Relaxed structures: Ni3S4

The amount of Ga in Ni3S4 was varied, by putting it in place of one Ni atom (6-fold site) in cells of 28 and 14 atoms. In each cell the atoms and the lattice relaxed.

Ni3S4 (Fd-3m), relaxed in SCAN (VASP):
{"group": "Fd-3m", "origin": 2, "cell": {"a": 9.366}, "sites": [["Ni", "8b", 0.125, 0.125, 0.625], ["Ni", "16c", 0, 0, 0], ["S", "32e", 0.0084, 0.0084, 0.2416]]}

Ni3S4 (Fd-3m), relaxed in PW91 (SIESTA):
{"group": "Fd-3m", "origin": 2, "cell": {"a": 9.501}, "sites": [["Ni", "8b", 0.125, 0.125, 0.625], ["Ni", "16c", 0, 0, 0], ["S", "32e", 0.0085, 0.0085, 0.2415]]}

Ga substituting for Ni (6-fold site) in Ni3S4 (Fd-3m), 8.33% Ga, relaxed in PBE (VASP):
{"group": "P2/m", "cell": {"a": 6.719, "b": 6.743, "c": 9.522, "beta": 90.15}, "sites": [["Ga", "1d", 0.5, 0, 0], ["Ni", "1a", 0, 0, 0], ["Ni", "1f", 0, 0.5, 0.5], ["Ni", "1h", 0.5, 0.5, 0.5], ["Ni", "2m", 0.2447, 0, 0.3798], ["Ni", "2n", 0.2482, 0.5, 0.131], ["Ni", "4o", 0.2484, 0.2512, 0.7477], ["S", "2m", 0.0168, 0, 0.7575], ["S", "2m", 0.4799, 0, 0.7461], ["S", "2n", 0.0179, 0.5, 0.7385], ["S", "2n", 0.4835, 0.5, 0.7404], ["S", "4o", 0.2378, 0.2418, 0.9895], ["S", "4o", 0.2485, 0.2692, 0.5088]]}

Ga substituting for Ni (6-fold site) in Ni3S4 (Fd-3m), 8.33% Ga, relaxed in PW91 (SIESTA):
{"group": "P2/m", "cell": {"a": 6.754, "b": 6.774, "c": 9.567, "beta": 90.1}, "sites": [["Ga", "1d", 0.5, 0, 0], ["Ni", "1a", 0, 0, 0], ["Ni", "1f", 0, 0.5, 0.5], ["Ni", "1h", 0.5, 0.5, 0.5], ["Ni", "2m", 0.2448, 0, 0.3798], ["Ni", "2n", 0.2482, 0.5, 0.131], ["Ni", "4o", 0.2482, 0.2513, 0.7475], ["S", "2m", 0.0162, 0, 0.7572], ["S", "2m", 0.4797, 0, 0.7454], ["S", "2n", 0.0175, 0.5, 0.7385], ["S", "2n", 0.4838, 0.5, 0.7406], ["S", "4o", 0.2373, 0.2423, 0.9894], ["S", "4o", 0.2486, 0.269, 0.5086]]}

Ga substituting for Ni (6-fold site) in Ni3S4 (Fd-3m), 16.7% Ga, relaxed in PBE (VASP):
{"group": "R-3m", "cell": {"a": 6.805, "c": 16.478}, "sites": [["Ga", "3b", 0, 0, 0.5], ["Ni", "6c", 0, 0, 0.1268], ["Ni", "9e", 0, 0.5, 0], ["S", "6c", 0, 0, 0.2579], ["S", "18h", 0.0129, 0.5064, 0.2574]]}

Ga substituting for Ni (6-fold site) in Ni3S4 (Fd-3m), 16.7% Ga, relaxed in SCAN (VASP):
{"group": "R-3m", "cell": {"a": 6.736, "c": 16.36}, "sites": [["Ga", "3b", 0, 0, 0.5], ["Ni", "6c", 0, 0, 0.1269], ["Ni", "9e", 0, 0.5, 0], ["S", "6c", 0, 0, 0.258], ["S", "18h", 0.0128, 0.5064, 0.2569]]}

Ga substituting for Ni (6-fold site) in Ni3S4 (Fd-3m), 16.7% Ga, relaxed in PW91 (SIESTA):
{"group": "R-3m", "cell": {"a": 6.833, "c": 16.59}, "sites": [["Ga", "3b", 0, 0, 0.5], ["Ni", "6c", 0, 0, 0.1267], ["Ni", "9e", 0, 0.5, 0], ["S", "6c", 0, 0, 0.2576], ["S", "18h", 0.0123, 0.5062, 0.2576]]}
